Relaxed structures: K2ZrF6

In K2ZrF6, one F atom in 24 (5-fold site) was replaced by O, Cl or Br. All runs used one cell of 36 atoms, in which the atoms and the lattice relaxed.

O substituting for F (5-fold site) in K2ZrF6 (C2/c), 1 in 24, spin-polarized, relaxed in HSE06:
36
Lattice="-6.6144 0.0251 -0.0299 -3.3292 5.7962 -0.0345 0.0754 0.0473 -14.0052" pbc="T T T"
F -3.45 1.234 -13.722
F -1.323 0.169 -12.57
F -7.703 3.577 -12.416
Zr -6.58 5.338 -12.318
F -5.199 0.169 -12.109
O -5.251 3.741 -12.117
F -2.993 1.157 -10.843
K -6.693 1.829 -10.547
K -3.07 3.952 -10.45
F -6.939 4.747 -10.226
F -4.713 5.61 -9.098
F -4.514 2.19 -8.98
Zr -3.273 0.537 -8.76
F -2.01 2.183 -8.57
F -8.511 5.65 -8.462
F -6.329 4.698 -7.35
K -6.454 1.87 -6.989
K -3.43 3.964 -7.035
F -3.516 1.154 -6.705
F -1.376 0.206 -5.506
F -7.86 3.653 -5.496
Zr -6.611 5.303 -5.293
F -5.364 3.64 -5.096
F -5.179 0.225 -5.004
F -3.036 1.167 -3.824
K -6.721 1.886 -3.549
K -3.181 4.008 -3.504
F -6.87 4.713 -3.246
F -4.522 2.276 -1.952
F -4.755 5.633 -2
Zr -3.31 0.586 -1.77
F -2.028 2.227 -1.602
F -8.575 5.732 -1.633
F -6.544 4.712 -0.387
K -6.476 1.864 -0.058
K -3.342 3.986 -0.062

O substituting for F (5-fold site) in K2ZrF6 (C2/c), 1 in 24, spin-polarized, relaxed in PBEsol:
36
Lattice="-6.5653 0.0233 -0.0116 -3.3031 5.7308 -0.0191 0.1133 0.0324 -13.8632" pbc="T T T"
F -3.329 1.226 -13.553
F -1.238 0.093 -12.398
F -7.611 3.455 -12.236
Zr -6.503 5.239 -12.166
F -5.16 0.121 -12.024
O -5.182 3.683 -12.009
F -2.956 1.149 -10.737
K -6.591 1.793 -10.401
K -3.032 3.908 -10.351
F -6.866 4.666 -10.085
F -4.636 5.544 -8.969
F -4.455 2.208 -8.866
Zr -3.223 0.541 -8.662
F -1.955 2.186 -8.487
F -8.448 5.609 -8.364
F -6.28 4.616 -7.263
K -3.379 3.922 -6.951
K -6.388 1.832 -6.893
F -3.443 1.153 -6.615
F -1.328 0.176 -5.402
F -7.794 3.558 -5.397
Zr -6.547 5.216 -5.214
F -5.149 0.195 -4.976
F -5.3 3.544 -5.039
F -3.035 1.172 -3.786
K -6.648 1.845 -3.482
K -3.153 3.97 -3.465
F -6.78 4.634 -3.176
F -4.481 2.31 -1.883
F -4.704 5.571 -1.893
Zr -3.285 0.6 -1.741
F -8.541 5.712 -1.663
F -1.99 2.242 -1.609
F -6.587 4.641 -0.375
K -6.423 1.844 -0.044
K -3.286 3.952 -0.05

O substituting for F (5-fold site) in K2ZrF6 (C2/c), 1 in 24, spin-polarized, relaxed in r2SCAN:
36
Lattice="-6.5749 0.022 0.0216 -3.3068 5.7097 -0.0023 0.1834 0.032 -13.8801" pbc="T T T"
F -3.287 1.226 -13.558
F -1.185 0.114 -12.389
F -7.579 3.452 -12.24
Zr -6.443 5.218 -12.148
F -5.092 0.14 -12.007
O -5.135 3.609 -11.968
F -2.898 1.155 -10.727
K -6.57 1.777 -10.383
K -2.96 3.909 -10.341
F -6.81 4.639 -10.067
F -4.418 2.212 -8.86
F -4.588 5.529 -8.936
Zr -3.181 0.546 -8.655
F -1.914 2.195 -8.47
F -8.413 5.582 -8.353
F -6.246 4.591 -7.24
K -6.346 1.814 -6.876
K -3.364 3.918 -6.94
F -3.425 1.153 -6.604
F -1.301 0.171 -5.397
F -7.778 3.529 -5.377
Zr -6.529 5.188 -5.188
F -5.134 0.189 -4.963
F -5.281 3.516 -5.006
F -3.011 1.171 -3.779
K -6.664 1.827 -3.456
K -3.129 3.96 -3.459
F -6.776 4.609 -3.144
F -4.493 2.3 -1.889
F -4.687 5.568 -1.877
Zr -3.28 0.601 -1.729
F -1.997 2.255 -1.587
F -8.534 5.668 -1.609
F -6.539 4.617 -0.341
K -6.439 1.817 -0.018
K -3.325 3.949 -0.031

Cl substituting for F (5-fold site) in K2ZrF6 (C2/c), 1 in 24, relaxed in HSE06:
36
Lattice="-6.6767 0.0383 -0.0507 -3.3718 5.8899 -0.0637 0.0327 0.0927 -14.1043" pbc="T T T"
F -3.706 1.311 -13.899
F -1.525 0.481 -12.795
F -7.923 3.957 -12.676
Zr -6.756 5.638 -12.473
F -5.26 0.403 -12.079
Cl -5.14 3.633 -12.109
F -2.991 1.241 -10.865
K -6.905 1.784 -10.609
F -7.068 4.952 -10.369
K -2.902 4.057 -10.337
F -4.806 5.708 -9.142
F -4.557 2.194 -8.978
Zr -3.321 0.555 -8.791
F -2.043 2.196 -8.567
F -8.597 5.738 -8.487
F -6.432 4.77 -7.427
K -3.493 4 -7.056
K -6.538 1.876 -7.042
F -3.533 1.136 -6.726
F -7.951 3.703 -5.553
F -1.402 0.149 -5.533
Zr -6.697 5.358 -5.371
F -5.455 3.676 -5.187
F -5.227 0.185 -5.059
F -3.086 1.157 -3.893
K -6.805 1.895 -3.641
K -3.26 4.055 -3.596
F -6.924 4.788 -3.319
F -4.587 2.276 -2.071
F -4.819 5.777 -2.133
Zr -3.355 0.602 -1.839
F -8.647 5.804 -1.748
F -2.103 2.254 -1.639
F -6.526 4.883 -0.429
K -6.612 1.963 -0.162
K -3.365 4.132 -0.23

Cl substituting for F (5-fold site) in K2ZrF6 (C2/c), 1 in 24, relaxed in PBEsol:
36
Lattice="-6.6135 0.0273 -0.0344 -3.3306 5.8132 -0.0509 0.0656 0.0816 -13.9669" pbc="T T T"
F -3.622 1.298 -13.744
F -1.455 0.43 -12.663
F -7.813 3.818 -12.503
Zr -6.65 5.516 -12.329
F -5.21 0.346 -11.974
Cl -5.041 3.525 -11.985
F -2.944 1.226 -10.763
K -6.824 1.749 -10.5
K -2.842 4.015 -10.231
F -6.948 4.843 -10.239
F -4.701 5.633 -9.019
F -4.496 2.2 -8.882
Zr -3.264 0.554 -8.699
F -1.985 2.199 -8.484
F -8.504 5.67 -8.395
F -6.352 4.679 -7.345
K -6.451 1.836 -6.958
K -3.439 3.955 -6.978
F -3.469 1.137 -6.644
F -7.865 3.607 -5.468
F -1.354 0.131 -5.449
Zr -6.613 5.269 -5.297
F -5.373 3.582 -5.125
F -5.19 0.166 -5.021
F -3.065 1.16 -3.856
K -6.732 1.855 -3.583
K -3.215 4.009 -3.552
F -6.827 4.7 -3.252
F -4.743 5.708 -2.057
F -4.55 2.291 -2.024
Zr -3.324 0.607 -1.809
F -8.583 5.746 -1.742
F -2.068 2.266 -1.633
F -6.498 4.78 -0.412
K -6.55 1.916 -0.152
K -3.316 4.094 -0.206

Cl substituting for F (5-fold site) in K2ZrF6 (C2/c), 1 in 24, relaxed in r2SCAN:
36
Lattice="-6.6349 0.0182 -0.0051 -3.3334 5.786 -0.0341 0.128 0.0764 -13.9809" pbc="T T T"
F -3.594 1.29 -13.746
F -1.419 0.43 -12.696
F -7.77 3.76 -12.466
Zr -6.612 5.472 -12.312
F -5.181 0.317 -11.977
Cl -4.976 3.495 -11.969
F -2.895 1.209 -10.763
K -6.808 1.74 -10.487
K -2.781 4.001 -10.21
F -6.911 4.801 -10.208
F -4.653 5.598 -8.993
F -4.464 2.184 -8.886
Zr -3.224 0.543 -8.689
F -1.946 2.19 -8.468
F -8.468 5.627 -8.352
F -6.306 4.639 -7.318
K -3.428 3.936 -6.965
K -6.42 1.802 -6.931
F -3.444 1.129 -6.631
F -7.858 3.567 -5.451
F -1.332 0.119 -5.418
Zr -6.603 5.228 -5.267
F -5.363 3.54 -5.088
F -5.185 0.155 -5.02
F -3.063 1.159 -3.846
K -6.748 1.828 -3.549
K -3.198 3.999 -3.549
F -6.835 4.666 -3.221
F -4.556 2.307 -2.01
F -4.756 5.679 -2.008
Zr -3.337 0.615 -1.797
F -8.613 5.736 -1.747
F -2.073 2.272 -1.622
F -6.551 4.743 -0.387
K -3.318 4.103 -0.195
K -6.565 1.896 -0.14

Br substituting for F (5-fold site) in K2ZrF6 (C2/c), 1 in 24, relaxed in HSE06:
36
Lattice="-6.7158 0.0655 -0.0548 -3.415 5.9668 -0.0903 0.0245 0.152 -14.1438" pbc="T T T"
F -3.753 1.424 -13.975
F -1.571 0.611 -12.868
F -8 4.17 -12.777
Zr -6.846 5.847 -12.561
F -5.296 0.529 -12.137
Br -5.154 3.739 -12.099
F -2.989 1.317 -10.882
K -6.97 1.714 -10.617
F -7.183 5.144 -10.426
K -2.828 4.078 -10.3
F -4.893 5.797 -9.144
F -4.567 2.246 -8.968
Zr -3.353 0.595 -8.792
F -2.049 2.224 -8.568
F -8.689 5.875 -8.509
F -6.546 4.859 -7.465
K -6.597 1.928 -7.058
K -3.527 4.071 -7.068
F -3.538 1.159 -6.727
F -8.02 3.776 -5.562
F -1.42 0.143 -5.536
Zr -6.765 5.438 -5.411
F -5.52 3.746 -5.245
F -5.257 0.187 -5.088
F -3.124 1.183 -3.924
K -6.849 1.947 -3.683
K -3.319 4.126 -3.639
F -6.956 4.886 -3.358
F -4.872 5.916 -2.173
F -4.618 2.326 -2.108
Zr -3.377 0.65 -1.869
F -8.712 5.923 -1.832
F -2.134 2.314 -1.684
F -6.592 5.019 -0.478
K -3.365 4.225 -0.303
K -6.691 2.035 -0.223

Br substituting for F (5-fold site) in K2ZrF6 (C2/c), 1 in 24, relaxed in PBEsol:
36
Lattice="-6.6522 0.0474 -0.0443 -3.3675 5.8763 -0.0755 0.0454 0.1288 -14.0068" pbc="T T T"
F -3.694 1.389 -13.822
F -1.52 0.543 -12.753
F -7.892 3.988 -12.593
Zr -6.748 5.689 -12.415
F -5.264 0.442 -12.025
Br -5.051 3.607 -11.984
F -2.952 1.283 -10.783
K -6.915 1.689 -10.532
F -7.058 5 -10.298
K -2.785 4.044 -10.186
F -4.779 5.698 -9.035
F -4.508 2.235 -8.876
Zr -3.296 0.581 -8.705
F -1.993 2.213 -8.489
F -8.584 5.775 -8.407
F -6.447 4.747 -7.384
K -6.509 1.873 -6.98
K -3.471 4.003 -6.985
F -3.472 1.15 -6.648
F -7.929 3.663 -5.482
F -1.373 0.12 -5.446
Zr -6.677 5.33 -5.338
F -5.434 3.633 -5.18
F -5.222 0.163 -5.056
F -3.108 1.18 -3.888
K -6.774 1.893 -3.626
K -3.275 4.067 -3.595
F -6.859 4.78 -3.292
F -4.582 2.337 -2.059
F -4.799 5.822 -2.091
Zr -3.351 0.649 -1.841
F -8.651 5.851 -1.839
F -2.102 2.317 -1.679
F -6.577 4.891 -0.461
K -3.306 4.184 -0.279
K -6.628 1.985 -0.22

Br substituting for F (5-fold site) in K2ZrF6 (C2/c), 1 in 24, relaxed in r2SCAN:
36
Lattice="-6.6721 0.035 -0.0195 -3.3667 5.8425 -0.0571 0.0981 0.1142 -14.0301" pbc="T T T"
F -3.695 1.361 -13.837
F -1.508 0.543 -12.814
F -7.85 3.905 -12.549
Zr -6.719 5.628 -12.405
F -5.249 0.393 -12.026
Br -4.977 3.576 -11.991
F -2.909 1.251 -10.793
K -6.909 1.703 -10.544
F -7.016 4.936 -10.269
K -2.74 4.035 -10.16
F -4.717 5.655 -9.021
F -4.482 2.198 -8.891
Zr -3.252 0.557 -8.702
F -1.959 2.196 -8.481
F -8.533 5.705 -8.352
F -6.375 4.694 -7.36
K -6.477 1.826 -6.96
K -3.468 3.968 -6.976
F -3.444 1.135 -6.642
F -7.921 3.616 -5.481
F -1.351 0.102 -5.414
Zr -6.665 5.279 -5.311
F -5.216 0.152 -5.06
F -5.426 3.58 -5.139
F -3.106 1.174 -3.88
K -6.791 1.858 -3.595
K -3.256 4.05 -3.599
F -6.876 4.734 -3.265
F -4.584 2.355 -2.048
F -4.819 5.771 -2.042
F -8.688 5.842 -1.86
Zr -3.371 0.651 -1.831
F -2.106 2.31 -1.666
F -6.651 4.84 -0.438
K -3.29 4.191 -0.276
K -6.637 1.968 -0.213
